Relaxed structures: TaNbO5

One point defect at a time was put into TaNbO5: Ta vacancy; H interstitial. The perfect cell has 28 atoms. Its lattice was held, and the atoms relaxed.

A neutral Ta vacancy in TaNbO5 (Cm), 28-atom cell, spin-polarized, relaxed in PBE (VASP):
27
Lattice="-6.4768 1.9294 -3.9725 6.5721 -1.9294 -3.9357 -0.0477 -7.7176 3.9541" pbc="T T T"
O -1.796 0.045 -6.004
Nb -1.835 0.035 -4.165
Nb -1.842 -3.857 -4.126
Nb 4.415 -1.92 -4.105
O 2.426 -1.902 -4.012
O 0.102 -0.217 -4.041
O 0.036 -4.053 -3.921
O 4.153 -3.799 -3.926
O -2.296 -2.007 -3.946
O 0.261 -7.686 -3.769
Ta 1.974 -3.991 -3.845
O -3.82 -0.06 -3.847
O 0.992 -7.798 -2.786
O 4.632 -5.799 -1.97
O -1.922 -3.89 -1.987
O 1.961 -3.813 -1.926
O -4.579 -1.963 -1.924
O -1.678 0.033 -1.898
Nb -1.91 -3.928 -0.166
O 3.961 -7.683 0.021
O -1.841 -5.804 0.031
O 2.298 -5.761 0.022
O 0.014 -3.534 0.027
O -3.956 -3.83 0.079
Ta 1.913 -3.735 0.107
Ta 1.866 -7.656 0.433
O 1.79 -7.686 2.171

A neutral H interstitial in TaNbO5 (Cm), 28-atom cell, spin-polarized, relaxed in PBE (VASP):
29
Lattice="-6.4768 1.9294 -3.9725 6.5721 -1.9294 -3.9357 -0.0477 -7.7176 3.9541" pbc="T T T"
O -1.83 0.001 -5.963
O 0.071 -3.78 -4.069
Nb 4.72 -1.897 -4.1
Nb -1.799 0.029 -4.14
O -2.342 -1.91 -3.993
O 2.489 -1.897 -3.96
O -4.04 0.031 -3.964
O 0.095 -7.721 -3.893
Nb -1.783 -3.823 -3.901
O 4.179 -3.839 -3.921
Ta 2.013 -3.829 -3.841
O 2.158 -7.586 -1.962
H 3.575 -6.562 -1.971
O 4.381 -5.958 -1.976
O 1.907 -3.854 -1.957
O -1.777 -3.786 -1.998
O -4.496 -1.875 -1.968
O -1.818 0.049 -1.999
O 0.057 -7.709 -0.07
O -2.373 -5.755 -0.09
O -4.106 -3.827 -0.07
Nb -1.843 -3.828 -0.112
Ta 1.955 -7.692 0.119
O 4.157 -7.686 0.076
Ta -4.576 -5.766 0.058
O 2.423 -5.757 0.071
O 0.011 -3.791 0.108
Ta 1.96 -3.827 0.133
O 1.909 -7.705 2.003
